Relaxed structures: Fe2OS

In Fe2OS, every S atom was replaced by Se or Te. Each began in the structure of Fe2OS, and the atoms and the lattice relaxed within its symmetry.

Fe2OSe (R-3m), held on the lattice of Fe2OS, spin-polarized, relaxed in PBEsol (VASP):
{"group": "R-3m", "cell": {"a": 3.22, "c": 15.236}, "sites": [["Fe", "6c", 0, 0, 0.225], ["O", "3b", 0, 0, 0.5], ["Se", "3a", 0, 0, 0]]}
